Relaxed structures: Al5P3As2

In Al5P3As2, one P atom in 15 (site 2 of 3) was replaced by Si, S or Sb. All runs used one cell of 50 atoms, in which the atoms and the lattice relaxed.

Al5P3As2 (Cm), relaxed in r2SCAN:
{"group": "Cm", "cell": {"a": 13.029, "b": 3.929, "c": 9.626, "beta": 119.49}, "sites": [["Al", "2a", 0.102, 0.5, 0.4005], ["Al", "2a", 0.1936, 0, 0.7919], ["Al", "2a", 0.3053, 0.5, 0.2067], ["Al", "2a", 0.3997, 0, 0.5943], ["Al", "2a", 0.4993, 0.5, 0.0067], ["As", "2a", 0.2009, 0, 0.0511], ["As", "2a", 0.3981, 0, 0.8481], ["P", "2a", 0.0031, 0, 0.2557], ["P", "2a", 0.0975, 0.5, 0.6448], ["P", "2a", 0.3005, 0.5, 0.4502]]}

Al5P3As2 (Cm), relaxed in PBEsol:
{"group": "Cm", "cell": {"a": 13.013, "b": 3.925, "c": 9.615, "beta": 119.49}, "sites": [["Al", "2a", 0.1021, 0.5, 0.4006], ["Al", "2a", 0.1933, 0, 0.7914], ["Al", "2a", 0.3056, 0.5, 0.207], ["Al", "2a", 0.3997, 0, 0.594], ["Al", "2a", 0.4992, 0.5, 0.0071], ["As", "2a", 0.2009, 0, 0.051], ["As", "2a", 0.398, 0, 0.8479], ["P", "2a", 0.0033, 0, 0.2562], ["P", "2a", 0.0974, 0.5, 0.6445], ["P", "2a", 0.3005, 0.5, 0.4503]]}

Al5P3As2 (Cm), relaxed in r2SCAN+D3(BJ):
{"group": "Cm", "cell": {"a": 12.973, "b": 3.913, "c": 9.585, "beta": 119.49}, "sites": [["Al", "2a", 0.102, 0.5, 0.4005], ["Al", "2a", 0.1936, 0, 0.7918], ["Al", "2a", 0.3054, 0.5, 0.2067], ["Al", "2a", 0.3997, 0, 0.5943], ["Al", "2a", 0.4993, 0.5, 0.0067], ["As", "2a", 0.2009, 0, 0.051], ["As", "2a", 0.3981, 0, 0.8481], ["P", "2a", 0.0031, 0, 0.2558], ["P", "2a", 0.0974, 0.5, 0.6448], ["P", "2a", 0.3005, 0.5, 0.4502]]}

Si substituting for P (site 2 of 3) in Al5P3As2 (Cm), 1 in 15, relaxed in r2SCAN:
50
Lattice="4.7464 0 -8.3783 -8.3247 0 -8.3888 6.5355 9.845 0.0053" pbc="T T T"
As -2.977 1.968 -15.498
Al -0.579 1.978 -15.024
Al -0.567 5.909 -15.006
P -0.005 3.939 -13.786
P 0.032 7.876 -13.798
Al -4.197 1.948 -13.367
Al 2.339 3.959 -13.362
Al 2.362 7.876 -13.369
P -3.578 3.902 -12.161
P 2.958 5.915 -12.15
P 2.958 9.837 -12.15
Al -1.223 0.004 -11.743
Al -1.223 3.943 -11.739
Al 5.312 5.903 -11.737
Al -1.18 7.876 -11.728
P -0.611 1.971 -10.532
P -0.586 5.894 -10.518
P 5.891 7.876 -10.514
Al -4.787 0.01 -10.109
Al 1.736 1.971 -10.119
Al 1.749 5.897 -10.104
Al 8.23 7.876 -10.096
As 2.36 0.003 -8.807
As -4.166 1.976 -8.806
As 2.37 3.931 -8.8
As 2.358 7.876 -8.803
Al -1.747 1.977 -8.449
Al 4.789 3.93 -8.444
Al -1.747 5.911 -8.449
Al 4.773 7.876 -8.416
Al -1.747 9.841 -8.449
As -1.175 0.009 -7.115
As -1.188 3.939 -7.114
As 5.361 5.898 -7.11
As -1.166 7.876 -7.119
Al 1.211 3.929 -6.641
Al 1.233 7.876 -6.628
Al 7.758 9.843 -6.617
P -4.77 0.018 -5.421
P 1.785 1.968 -5.402
P 1.766 5.889 -5.416
Al -2.43 0.041 -4.975
Al 4.106 5.866 -4.97
P -1.789 2.005 -3.777
Si 4.775 7.876 -3.794
Al 0.566 1.964 -3.355
P 1.203 0.013 -2.134
P 1.178 3.936 -2.149
Al 3.525 3.936 -1.735
As 4.149 5.904 -0.423

Si substituting for P (site 2 of 3) in Al5P3As2 (Cm), 1 in 15, relaxed in PBEsol:
50
Lattice="4.7386 0 -8.3665 -8.3169 0 -8.3803 6.5277 9.8301 0.0069" pbc="T T T"
As -2.979 1.965 -15.478
Al -0.582 1.976 -15.002
Al -0.568 5.9 -14.983
P -0.008 3.932 -13.766
P 0.029 7.864 -13.777
Al -4.197 1.944 -13.349
Al 2.33 3.954 -13.342
Al 2.356 7.864 -13.35
P -3.576 3.896 -12.148
P 2.952 5.907 -12.134
P 2.952 9.821 -12.134
Al -1.227 0.004 -11.728
Al -1.227 3.938 -11.725
Al 5.301 5.895 -11.721
Al -1.18 7.864 -11.712
P -0.612 1.968 -10.525
P -0.587 5.885 -10.509
P 5.88 7.864 -10.503
Al -4.784 0.011 -10.099
Al 1.73 1.967 -10.108
Al 1.744 5.887 -10.092
Al 8.217 7.864 -10.089
As 2.353 0 -8.795
As -4.162 1.975 -8.794
As 2.366 3.923 -8.787
As 2.353 7.864 -8.791
Al -1.743 1.972 -8.443
Al 4.785 3.926 -8.436
Al -1.746 5.903 -8.443
Al 4.768 7.864 -8.407
Al -1.746 9.826 -8.443
As -1.175 0.01 -7.103
As -1.19 3.933 -7.105
As 5.352 5.888 -7.096
As -1.165 7.864 -7.11
Al 1.207 3.922 -6.628
Al 1.233 7.864 -6.615
Al 7.749 9.828 -6.603
P -4.766 0.019 -5.413
P 1.781 1.966 -5.392
P 1.762 5.879 -5.406
Al -2.431 0.041 -4.967
Al 4.097 5.857 -4.96
P -1.787 2.002 -3.774
Si 4.77 7.864 -3.788
Al 0.562 1.96 -3.351
P 1.177 3.93 -2.151
P 1.202 0.013 -2.135
Al 3.519 3.931 -1.734
As 4.142 5.898 -0.421

Si substituting for P (site 2 of 3) in Al5P3As2 (Cm), 1 in 15, relaxed in HSE06:
50
Lattice="4.7572 0 -8.3533 -8.3331 0 -8.3578 6.5451 9.8605 0.0022" pbc="T T T"
As -2.975 1.966 -15.449
Al -0.575 1.98 -14.97
Al -0.558 5.922 -14.961
P 0.054 7.888 -13.764
P 0.002 3.947 -13.746
Al -4.2 1.942 -13.323
Al 2.345 3.974 -13.321
Al 2.379 7.888 -13.329
P -3.576 3.89 -12.118
P 2.967 5.927 -12.113
P 2.967 9.85 -12.113
Al -1.229 0.01 -11.702
Al -1.219 3.95 -11.701
Al 5.316 5.907 -11.7
Al -1.159 7.888 -11.7
P -0.607 1.975 -10.496
P -0.576 5.904 -10.492
P 5.887 7.888 -10.485
Al -4.79 0.01 -10.074
Al 1.74 1.984 -10.087
Al 1.755 5.907 -10.072
Al 8.208 7.888 -10.072
As -4.165 1.976 -8.772
As 2.38 3.94 -8.769
As 2.365 7.888 -8.775
As 8.917 9.859 -8.801
Al -1.745 1.979 -8.413
Al 4.8 3.938 -8.411
Al -1.74 5.925 -8.429
Al 4.777 7.888 -8.38
Al -1.74 9.851 -8.429
As -1.173 0.004 -7.075
As -1.187 3.951 -7.094
As 5.372 5.912 -7.073
As -1.156 7.888 -7.098
Al 1.213 3.937 -6.615
Al 1.242 7.888 -6.601
Al 7.775 9.855 -6.603
P -4.775 0.019 -5.394
P 1.79 1.97 -5.39
P 1.77 5.897 -5.392
Al -2.444 0.063 -4.929
Al 4.101 5.853 -4.926
P -1.788 2.026 -3.762
Si 4.809 7.888 -3.805
Al 0.569 1.967 -3.345
P 1.212 0.013 -2.136
P 1.181 3.941 -2.14
Al 3.528 3.933 -1.731
As 4.16 5.918 -0.448

S substituting for P (site 2 of 3) in Al5P3As2 (Cm), 1 in 15, relaxed in r2SCAN:
50
Lattice="4.7329 0 -8.3603 -8.2751 0 -8.3562 6.504 9.8259 -0.0021" pbc="T T T"
As -2.931 1.966 -15.444
Al -0.535 1.962 -14.974
Al -0.534 5.889 -14.98
P 0.015 3.928 -13.753
P 0.002 7.861 -13.76
Al -4.157 1.968 -13.327
Al 2.347 3.928 -13.329
Al 2.346 7.861 -13.317
P -3.552 0.004 -12.123
P 2.952 5.892 -12.125
Al -1.21 0.009 -11.701
Al -1.195 3.925 -11.711
Al 5.294 5.887 -11.703
Al -1.134 7.861 -11.696
P -0.605 1.965 -10.491
P -0.615 5.894 -10.499
P 5.906 7.861 -10.514
Al 1.73 1.976 -10.085
Al 1.737 5.899 -10.093
Al 1.737 9.822 -10.093
Al 8.211 7.861 -10.035
As 2.371 0.006 -8.801
As -4.147 1.959 -8.785
As 2.357 3.937 -8.787
As 2.36 7.861 -8.793
Al -8.226 0 -8.402
Al -1.736 1.968 -8.408
Al 4.768 3.928 -8.41
Al -1.722 5.896 -8.404
Al 4.771 7.861 -8.426
As -1.16 3.93 -7.086
As 5.346 5.908 -7.089
As -1.168 7.861 -7.083
As 5.346 9.814 -7.089
Al 1.237 0.006 -6.622
Al 1.236 3.933 -6.616
Al 1.228 7.861 -6.626
P 1.786 1.968 -5.395
P 1.784 5.909 -5.382
P 1.784 9.813 -5.382
Al -2.401 0.059 -4.999
Al 4.103 5.837 -5.001
P -1.774 1.96 -3.753
P 4.73 3.936 -3.755
S 4.723 7.861 -3.764
Al 0.576 1.971 -3.352
P 1.156 0.002 -2.141
P 1.166 3.93 -2.133
Al 3.501 3.92 -1.727
As 4.142 5.889 -0.442

S substituting for P (site 2 of 3) in Al5P3As2 (Cm), 1 in 15, relaxed in PBEsol:
50
Lattice="4.727 0 -8.3499 -8.2642 0 -8.3453 6.4956 9.8144 -0.0023" pbc="T T T"
As -2.925 1.964 -15.421
Al -0.53 1.958 -14.95
Al -0.529 5.882 -14.959
P 0.016 3.923 -13.734
P 0.001 7.852 -13.742
Al 2.343 3.921 -13.309
Al 2.339 7.852 -13.296
P -3.548 0.004 -12.109
P 2.948 5.884 -12.111
Al -1.211 0.01 -11.686
Al -1.195 3.919 -11.696
Al 5.285 5.879 -11.688
Al -1.14 7.852 -11.683
P -0.605 1.963 -10.48
P -0.616 5.886 -10.49
P 5.898 7.852 -10.507
Al 1.725 1.975 -10.074
Al 1.731 5.893 -10.084
Al 1.731 9.81 -10.084
Al 8.201 7.852 -10.028
As 2.37 0.008 -8.79
As -4.143 1.955 -8.773
As 2.353 3.934 -8.776
As 2.357 7.852 -8.782
Al -8.21 0 -8.393
Al -1.731 1.965 -8.399
Al 4.765 3.924 -8.401
Al -1.715 5.889 -8.395
Al 4.769 7.852 -8.421
As -1.157 3.925 -7.074
As 5.342 5.902 -7.08
As -1.168 7.852 -7.071
As 5.342 9.801 -7.08
Al 1.24 0.006 -6.612
Al 1.239 3.93 -6.603
Al 1.229 7.852 -6.615
P 1.784 1.966 -5.386
P 1.78 5.903 -5.372
P 1.78 9.8 -5.372
Al -2.398 0.055 -4.988
Al 4.112 1.968 -4.962
Al 4.098 5.834 -4.991
S 4.717 7.852 -3.76
P -1.771 1.957 -3.747
P 4.725 3.931 -3.749
Al 0.574 1.97 -3.348
P 1.153 0.003 -2.142
P 1.163 3.926 -2.133
Al 3.494 3.914 -1.727
As 4.139 5.88 -0.443

S substituting for P (site 2 of 3) in Al5P3As2 (Cm), 1 in 15, relaxed in HSE06:
50
Lattice="4.736 0 -8.3646 -8.2745 0 -8.357 6.5053 9.8188 -0.0038" pbc="T T T"
As -2.926 1.965 -15.447
Al -0.527 1.961 -14.977
Al -0.529 5.887 -14.986
P 0.018 3.926 -13.755
P 0.007 7.855 -13.764
Al 2.35 3.923 -13.334
Al 2.348 7.855 -13.32
P -3.55 0.004 -12.126
P 2.955 5.887 -12.13
Al -1.209 0.008 -11.707
Al -1.195 3.921 -11.714
Al 5.296 5.884 -11.711
Al -1.131 7.855 -11.702
P -0.603 1.963 -10.496
P -0.613 5.89 -10.504
P 5.908 7.855 -10.521
Al 1.732 1.975 -10.092
Al 1.738 5.897 -10.1
Al 1.738 9.813 -10.1
Al 8.211 7.855 -10.04
As 2.375 0.008 -8.804
As -4.147 1.956 -8.787
As 2.359 3.935 -8.791
As 2.364 7.855 -8.794
Al -8.223 0.001 -8.406
Al -1.733 1.967 -8.413
Al 4.772 3.924 -8.416
Al -1.717 5.89 -8.41
Al 4.78 7.855 -8.433
As -1.156 3.927 -7.086
As 5.35 5.903 -7.092
As -1.168 7.855 -7.084
As 5.35 9.807 -7.092
Al 1.241 0.004 -6.625
Al 1.242 3.931 -6.616
Al 1.23 7.855 -6.626
P 1.788 1.966 -5.395
P 1.785 5.904 -5.382
P 1.785 9.806 -5.382
Al -2.402 0.059 -5
Al 4.119 1.968 -4.973
Al 4.104 5.832 -5.004
P -1.773 1.958 -3.753
P 4.732 3.933 -3.757
S 4.724 7.855 -3.766
Al 0.575 1.97 -3.353
P 1.157 0.002 -2.143
P 1.166 3.928 -2.135
Al 3.501 3.916 -1.731
As 4.144 5.883 -0.443

Sb substituting for P (site 2 of 3) in Al5P3As2 (Cm), 1 in 15, relaxed in r2SCAN:
50
Lattice="4.7617 0 -8.417 -8.3333 0 -8.4172 6.5475 9.8706 0.0001" pbc="T T T"
As -2.978 1.975 -15.564
Al -0.581 1.99 -15.096
Al -0.554 5.905 -15.054
P 0.058 7.896 -13.864
P 0.007 3.941 -13.835
Al -4.19 1.939 -13.418
Al 2.358 3.983 -13.418
Al 2.389 7.896 -13.432
P -3.575 3.891 -12.205
P 2.977 5.937 -12.201
P 2.977 9.856 -12.201
Al -1.212 0.005 -11.788
Al -1.21 3.947 -11.794
Al 5.336 5.917 -11.788
Al -1.017 7.896 -11.75
P -0.603 1.98 -10.584
P -0.566 5.893 -10.547
P 5.886 7.896 -10.547
Al 1.744 1.975 -10.16
Al -4.775 0.02 -10.141
Al 1.773 5.902 -10.141
Al 8.19 7.896 -9.983
As 2.368 0.028 -8.803
As -4.164 1.989 -8.84
As 2.383 3.933 -8.84
As -4.18 5.894 -8.803
As 2.357 7.896 -8.843
Al -1.739 1.99 -8.501
Al 4.808 3.933 -8.501
Al -1.742 5.928 -8.473
Al 4.765 7.896 -8.459
Al -1.742 9.865 -8.473
As -1.166 0.026 -7.181
As 5.381 5.896 -7.181
As -1.192 3.947 -7.147
As -1.16 7.896 -7.147
Al 1.205 3.932 -6.679
Al 1.237 7.896 -6.669
Al 1.231 0.017 -6.637
P -4.796 0.027 -5.452
P 1.752 5.895 -5.452
P 1.793 1.981 -5.418
Al -2.455 0.167 -5.104
Al 4.093 5.755 -5.104
P -1.789 2.032 -3.788
Sb 4.758 7.896 -3.79
Al 0.576 1.975 -3.377
P 1.183 3.942 -2.167
P 1.22 0.03 -2.13
Al 3.53 3.948 -1.742

Sb substituting for P (site 2 of 3) in Al5P3As2 (Cm), 1 in 15, relaxed in PBEsol:
50
Lattice="4.7555 0 -8.4062 -8.3223 0 -8.4064 6.5389 9.8578 0.0001" pbc="T T T"
Al -0.58 1.988 -15.074
Al -0.551 5.897 -15.03
P 0.008 3.934 -13.814
P 0.058 7.886 -13.846
Al -4.185 1.935 -13.398
Al 2.354 3.98 -13.398
Al 2.385 7.886 -13.413
P -3.57 3.884 -12.189
P 2.974 5.931 -12.185
P 2.974 9.842 -12.185
Al -1.212 0.005 -11.772
Al -1.211 3.943 -11.779
Al 5.327 5.909 -11.772
Al -1.014 7.886 -11.735
P -0.603 1.979 -10.576
P -0.565 5.884 -10.536
P 5.875 7.886 -10.537
Al -4.769 0.022 -10.13
Al 1.74 1.972 -10.149
Al 1.77 5.893 -10.13
Al 8.174 7.886 -9.968
As 2.365 0.029 -8.79
As -4.158 1.988 -8.827
As 2.381 3.927 -8.827
As -4.174 5.885 -8.79
As 2.35 7.886 -8.833
Al -1.733 1.987 -8.494
Al 4.806 3.927 -8.494
Al -1.737 5.921 -8.466
Al 4.758 7.886 -8.451
Al -1.737 9.852 -8.466
As -1.163 0.026 -7.172
As 5.376 5.889 -7.172
As 5.347 1.973 -7.137
As -1.192 3.942 -7.137
As -1.156 7.886 -7.136
Al 1.204 3.927 -6.668
Al 1.24 7.886 -6.655
Al 1.232 0.018 -6.623
P -4.791 0.027 -5.442
P 1.791 1.98 -5.408
P 1.748 5.887 -5.442
Al -2.454 0.171 -5.098
Al 4.085 5.744 -5.097
P -1.786 2.031 -3.783
Sb 4.752 7.886 -3.785
Al 0.573 1.971 -3.373
P 1.181 3.936 -2.169
P 1.218 0.031 -2.13
Al 3.523 3.943 -1.743

Sb substituting for P (site 2 of 3) in Al5P3As2 (Cm), 1 in 15, relaxed in r2SCAN+D3(BJ):
50
Lattice="4.7412 0 -8.3806 -8.2972 0 -8.3807 6.5192 9.8281 0" pbc="T T T"
Al -0.578 1.982 -15.031
Al -0.552 5.88 -14.988
P 0.008 3.924 -13.775
P 0.058 7.862 -13.805
Al -4.171 1.93 -13.36
Al 2.348 3.967 -13.36
Al 2.379 7.862 -13.374
P -3.559 3.873 -12.152
P 2.965 5.912 -12.148
P 2.965 9.813 -12.148
Al -1.207 0.005 -11.737
Al -1.205 3.931 -11.743
Al 5.313 5.892 -11.737
Al -1.012 7.862 -11.699
P -0.6 1.972 -10.539
P -0.564 5.867 -10.501
P 5.859 7.862 -10.502
Al -4.754 0.02 -10.097
Al 1.737 1.966 -10.116
Al 1.766 5.877 -10.097
Al 8.153 7.862 -9.938
As 2.358 0.029 -8.764
As -4.146 1.981 -8.801
As 2.373 3.916 -8.801
As -4.161 5.868 -8.765
As 2.345 7.862 -8.805
Al -1.731 1.981 -8.465
Al 4.788 3.915 -8.465
Al -1.734 5.902 -8.437
Al 4.744 7.862 -8.422
Al -1.734 9.823 -8.437
As -1.161 0.026 -7.15
As 5.359 5.871 -7.15
As 5.332 1.967 -7.116
As -1.188 3.93 -7.116
As -1.155 7.862 -7.116
Al 1.2 3.915 -6.65
Al 1.226 0.017 -6.608
Al 1.233 7.862 -6.639
P -4.776 0.027 -5.428
P 1.786 1.973 -5.394
P 1.743 5.87 -5.428
Al -2.445 0.168 -5.083
Al 4.075 5.729 -5.083
P -1.781 2.024 -3.771
Sb 4.738 7.862 -3.774
Al 0.573 1.966 -3.362
P 1.178 3.925 -2.158
P 1.214 0.03 -2.121
Al 3.515 3.931 -1.735

Sb substituting for P (site 2 of 3) in Al5P3As2 (Cm), 1 in 15, relaxed in HSE06:
50
Lattice="4.7614 0 -8.4167 -8.3325 0 -8.4167 6.5469 9.8697 0" pbc="T T T"
As -2.977 1.975 -15.563
Al -0.579 1.99 -15.093
Al -0.552 5.905 -15.051
P 0.058 7.896 -13.861
P 0.008 3.941 -13.833
Al -4.19 1.939 -13.416
Al 2.357 3.983 -13.416
Al 2.387 7.896 -13.43
P -3.575 3.89 -12.205
P 2.977 5.937 -12.201
P 2.977 9.855 -12.201
Al -1.212 0.005 -11.787
Al -1.211 3.948 -11.794
Al 5.334 5.916 -11.787
Al -1.019 7.896 -11.75
P -0.603 1.98 -10.586
P -0.566 5.892 -10.549
P 5.885 7.896 -10.549
Al 1.743 1.974 -10.161
Al -4.775 0.02 -10.143
Al 1.772 5.902 -10.143
Al 8.187 7.896 -9.984
As 2.367 0.028 -8.803
As -4.164 1.989 -8.84
As 2.383 3.933 -8.84
As -4.18 5.894 -8.803
As 2.356 7.896 -8.844
Al -1.737 1.99 -8.503
Al 4.81 3.932 -8.503
Al -1.74 5.928 -8.475
Al 4.766 7.896 -8.46
Al -1.74 9.864 -8.475
As -1.166 0.026 -7.18
As 5.381 5.896 -7.18
As -1.192 3.947 -7.146
As -1.159 7.896 -7.146
Al 1.207 3.932 -6.677
Al 1.24 7.896 -6.665
Al 1.233 0.017 -6.634
P -4.795 0.027 -5.449
P 1.793 1.981 -5.416
P 1.752 5.895 -5.449
Al -2.456 0.167 -5.102
Al 4.091 5.755 -5.102
P -1.789 2.031 -3.788
Sb 4.757 7.896 -3.79
Al 0.575 1.974 -3.377
P 1.182 3.941 -2.169
P 1.219 0.029 -2.132
Al 3.528 3.948 -1.745
